Crystal record: Ba3Fe2TiO8 (Ama2)

The starting structure is Materials Project mp-1228283.

Method
VASP relaxed the atoms and the lattice in PBE+U, with PBE PAW potentials (O, Ti_pv, Fe_pv, Ba_sv_GW), a 520 eV cutoff, Gaussian smearing of 0.05 eV, U = 5.3 eV on Fe d and 2×5×5 k-points along the computed cell's own vectors. r2SCAN was run once at that geometry, with no U, from the same starting spins. The spins are collinear and spin–orbit coupling is left out, so no moment has an orbital part. An atom's moment is the part within a sphere round it, so the atoms' moments needn't add up to the cell's. In a test, such moments on V to Ni lay typically 0.2 to 0.4 μB from measured ordered moments. In a test, a search of spin orders like the one below ended with antiparallel spins for three in four known antiferromagnets, and with parallel ones for seven in eight ferromagnets.

Computing times, on virtual CPUs of a shared Intel Xeon server
Method | k-points | Work | Runs | Total CPU time
PBE+U (VASP) | 2×5×5 | 1 cell of 28 atoms, relaxed | 6 | 5.5 h
r2SCAN (VASP) | 2×5×5 | 1 cell of 28 atoms, fixed geometry | 1 | 1.7 h
A total includes any relaxation, mostly from another method's geometry, and further runs for band edges, spin states, other properties or references, whose cells and meshes can differ.

The PBE+U formation energy is against the pure elements, each relaxed by the same method but with no U on Fe. It includes the fitted corrections of Wang et al. (2021) that the Materials Project uses: −0.687 eV for each O and −2.256 eV for each Fe. In a test on known compounds, such values lay typically 0.05 eV per atom from measured enthalpies, and over 0.18 in one case of ten. It doesn't show whether the crystal is stable against other compounds.

Structure
The crystal is orthorhombic (Ama2). Its 28-atom cell in POSCAR format:
Ba3Fe2TiO8
1.0
14.2574 0 0
0 4.9947 2.895
0 -4.9947 2.895
O Ti Fe Ba
16 2 4 6
Direct
0.9108 0.8277 0.1418
0.9238 0.3342 0.1509
0.9234 0.8439 0.6735
0.0892 0.1418 0.8277
0.0766 0.6735 0.8439
0.0762 0.1509 0.3342
0.4108 0.1418 0.8277
0.4234 0.6735 0.8439
0.4238 0.1509 0.3342
0.5892 0.8277 0.1418
0.5762 0.3342 0.1509
0.5766 0.8439 0.6735
0.75 0.4946 0.4237
0.75 0.9721 0.4714
0.25 0.4237 0.4946
0.25 0.4714 0.9721
0 0.0074 0.0074
0.5 0.0074 0.0074
0.1492 0.3601 0.6916
0.8508 0.6916 0.3601
0.6492 0.6916 0.3601
0.3508 0.3601 0.6916
0.9155 0.3317 0.6567
0.0845 0.6567 0.3317
0.4155 0.6567 0.3317
0.5845 0.3317 0.6567
0.75 0.0134 0.0142
0.25 0.0142 0.0134

Spin moments in μB, in the same order of atoms:
PBE+U: −0.09 −0.07 −0.14 0.09 0.14 0.07 −0.09 −0.14 −0.07 0.09 0.07 0.14 0.00 0.00 0.00 0.00 0.00 0.00 4.18 −4.18 4.18 −4.18 0.00 0.00 0.00 0.00 0.00 0.00
r2SCAN: −0.12 −0.09 −0.19 0.12 0.19 0.09 −0.12 −0.19 −0.09 0.12 0.09 0.19 0.00 0.00 0.00 0.00 0.00 0.00 3.95 −3.95 3.95 −3.95 0.00 0.00 0.00 0.00 0.00 0.00

Results
Property | Method and value
Net spin moment of the 28-atom cell | PBE+U gives 0.00 μB, r2SCAN gives 0.00 μB
Formation energy | PBE+U gives −2.760 eV/atom
Volume | PBE+U gives 14.73 Å³ per atom

In PBE+U the state given has antiparallel spins that cancel, and a gap at the computed k-points. Its spins started with sizes of 5 μB on Fe. The crystal was first relaxed from a start with parallel spins, and two other patterns of signs were then tried at that geometry. The lower lay 25 meV per atom of Fe below the first state, so it was relaxed in its turn and is the one given. The first had parallel spins, with a net moment of 20.00 μB for this cell. An order that wasn't tried may lie lower. The relaxation kept the symmetry of the atoms and their starting spins. Any distortions of under 0.02 Å were then averaged out.